Relaxed structures: LaIn2BiTe4

In LaIn2BiTe4, one Bi atom in 4 was replaced by Ti, Cd or Sn. All runs used one cell of 32 atoms, in which the atoms and the lattice relaxed.

Ti substituting for Bi in LaIn2BiTe4 (P2/m), 1 in 4, spin-polarized, relaxed in r2SCAN:
{"group": "C2/m", "cell": {"a": 15.732, "b": 18.204, "c": 9.462, "beta": 123.74}, "sites": [["Bi", "2a", 0, 0, 0], ["Bi", "4g", 0, 0.2535, 0], ["In", "2c", 0, 0, 0.5], ["In", "2d", 0, 0.5, 0.5], ["In", "4h", 0, 0.2486, 0.5], ["In", "8j", 0.2488, 0.376, 0.4974], ["La", "8j", 0.2457, 0.3757, 0.9997], ["Te", "4i", 0.223, 0.5, 0.2189], ["Te", "4i", 0.244, 0, 0.2336], ["Te", "8j", 0.0007, 0.3851, 0.7825], ["Te", "8j", 0.0061, 0.1255, 0.7674], ["Te", "8j", 0.2445, 0.2485, 0.2345], ["Ti", "2b", 0, 0.5, 0]]}

Ti substituting for Bi in LaIn2BiTe4 (P2/m), 1 in 4, spin-polarized, relaxed in PBEsol:
{"group": "C2/m", "cell": {"a": 15.377, "b": 17.874, "c": 9.238, "beta": 123.54}, "sites": [["Bi", "2a", 0, 0, 0], ["Bi", "4g", 0, 0.2518, 0], ["In", "2c", 0, 0, 0.5], ["In", "2d", 0, 0.5, 0.5], ["In", "4h", 0, 0.2531, 0.5], ["In", "8j", 0.25, 0.124, 0.5012], ["La", "8j", 0.2442, 0.3757, 0.9997], ["Te", "4i", 0.2241, 0.5, 0.2249], ["Te", "4i", 0.247, 0, 0.2396], ["Te", "8j", 0.0022, 0.3877, 0.2216], ["Te", "8j", 0.0051, 0.1259, 0.7617], ["Te", "8j", 0.2478, 0.2477, 0.2416], ["Ti", "2b", 0, 0.5, 0]]}

Cd substituting for Bi in LaIn2BiTe4 (P2/m), 1 in 4, relaxed in r2SCAN:
{"group": "C2/m", "cell": {"a": 15.866, "b": 18.209, "c": 9.379, "beta": 124.22}, "sites": [["Bi", "2a", 0, 0, 0], ["Bi", "4g", 0, 0.2528, 0], ["Cd", "2b", 0, 0.5, 0], ["In", "2c", 0, 0, 0.5], ["In", "2d", 0, 0.5, 0.5], ["In", "4h", 0, 0.2535, 0.5], ["In", "8j", 0.2499, 0.1242, 0.5029], ["La", "8j", 0.2489, 0.3757, 0.0018], ["Te", "4i", 0.2444, 0, 0.2367], ["Te", "4i", 0.2455, 0.5, 0.2395], ["Te", "8j", 0.0023, 0.3789, 0.7686], ["Te", "8j", 0.0039, 0.1249, 0.7629], ["Te", "8j", 0.2447, 0.249, 0.2361]]}

Cd substituting for Bi in LaIn2BiTe4 (P2/m), 1 in 4, relaxed in PBEsol:
{"group": "C2/m", "cell": {"a": 15.596, "b": 17.847, "c": 9.231, "beta": 124.26}, "sites": [["Bi", "2a", 0, 0, 0], ["Bi", "4g", 0, 0.2523, 0], ["Cd", "2b", 0, 0.5, 0], ["In", "2c", 0, 0, 0.5], ["In", "2d", 0, 0.5, 0.5], ["In", "4h", 0, 0.2542, 0.5], ["In", "8j", 0.2497, 0.1243, 0.5023], ["La", "8j", 0.2486, 0.3755, 0.0014], ["Te", "4i", 0.2463, 0.5, 0.2423], ["Te", "4i", 0.2466, 0, 0.2414], ["Te", "8j", 0.0009, 0.3796, 0.7639], ["Te", "8j", 0.0028, 0.1252, 0.7579], ["Te", "8j", 0.2474, 0.2488, 0.2414]]}

Sn substituting for Bi in LaIn2BiTe4 (P2/m), 1 in 4, relaxed in r2SCAN:
{"group": "C2/m", "cell": {"a": 15.967, "b": 18.239, "c": 9.415, "beta": 124.55}, "sites": [["Bi", "2a", 0, 0, 0], ["Bi", "4g", 0, 0.2506, 0], ["In", "2c", 0, 0, 0.5], ["In", "2d", 0, 0.5, 0.5], ["In", "4h", 0, 0.2533, 0.5], ["In", "8j", 0.2496, 0.376, 0.4965], ["La", "8j", 0.2496, 0.3752, 0.0003], ["Sn", "2b", 0, 0.5, 0], ["Te", "4i", 0.2441, 0, 0.2361], ["Te", "4i", 0.2454, 0.5, 0.2351], ["Te", "8j", 0.0035, 0.1247, 0.764], ["Te", "8j", 0.0037, 0.3742, 0.7623], ["Te", "8j", 0.2441, 0.2499, 0.2366]]}

Sn substituting for Bi in LaIn2BiTe4 (P2/m), 1 in 4, relaxed in PBEsol:
{"group": "C2/m", "cell": {"a": 15.718, "b": 17.883, "c": 9.264, "beta": 124.71}, "sites": [["Bi", "2a", 0, 0, 0], ["Bi", "4g", 0, 0.2507, 0], ["In", "2c", 0, 0, 0.5], ["In", "2d", 0, 0.5, 0.5], ["In", "4h", 0, 0.2523, 0.5], ["In", "8j", 0.2494, 0.3759, 0.4968], ["La", "8j", 0.2497, 0.375, 0.0002], ["Sn", "2b", 0, 0.5, 0], ["Te", "4i", 0.2467, 0, 0.2412], ["Te", "4i", 0.2468, 0.5, 0.2387], ["Te", "8j", 0.0021, 0.1248, 0.7583], ["Te", "8j", 0.0027, 0.3751, 0.7584], ["Te", "8j", 0.2467, 0.2498, 0.2417]]}
